Relaxed structures: FeNi3B2

A uniaxial stress strained FeNi3B2 along [010]. Positive strain is tensile. Indices refer to the conventional cell of the ordered crystal (Fmm2). On the tetragonal axes of the simpler crystal in which Fe and Ni aren't told apart, [010] is of the type <110>. The atoms and the rest of the lattice relaxed, so that the only stress is the imposed one.

FeNi3B2 (Fmm2), +1% uniaxial strain along [010], spin-polarized, not the ground state, relaxed in PBEsol (VASP):
{"group": "Fmm2", "cell": {"a": 4.155, "b": 7.101, "c": 6.978}, "sites": [["B", "8b", 0.25, 0.25, 0.2489], ["Fe", "4a", 0, 0, 0.6672], ["Ni", "4a", 0, 0, 0.3351], ["Ni", "8c", 0, 0.1667, 0]]}

FeNi3B2 (Fmm2), +2% uniaxial strain along [010], spin-polarized, not the ground state, relaxed in PBEsol (VASP):
{"group": "Fmm2", "cell": {"a": 4.14, "b": 7.171, "c": 6.964}, "sites": [["B", "8b", 0.25, 0.25, 0.249], ["Fe", "4a", 0, 0, 0.6671], ["Ni", "4a", 0, 0, 0.3348], ["Ni", "8c", 0, 0.166, 0]]}

FeNi3B2 (Fmm2), +3% uniaxial strain along [010], spin-polarized, not the ground state, relaxed in PBEsol (VASP):
{"group": "Fmm2", "cell": {"a": 4.126, "b": 7.241, "c": 6.95}, "sites": [["B", "8b", 0.25, 0.25, 0.2492], ["Fe", "4a", 0, 0, 0.6669], ["Ni", "4a", 0, 0, 0.3346], ["Ni", "8c", 0, 0.1654, 0.0001]]}

FeNi3B2 (Fmm2), +3% uniaxial strain along [010], other dimensions held, spin-polarized, not the ground state, relaxed in PBEsol (VASP):
{"group": "Fmm2", "cell": {"a": 4.169, "b": 7.241, "c": 6.993}, "sites": [["B", "8b", 0.25, 0.25, 0.2492], ["Fe", "4a", 0, 0, 0.6672], ["Ni", "4a", 0, 0, 0.3341], ["Ni", "8c", 0, 0.1663, 0.0001]]}
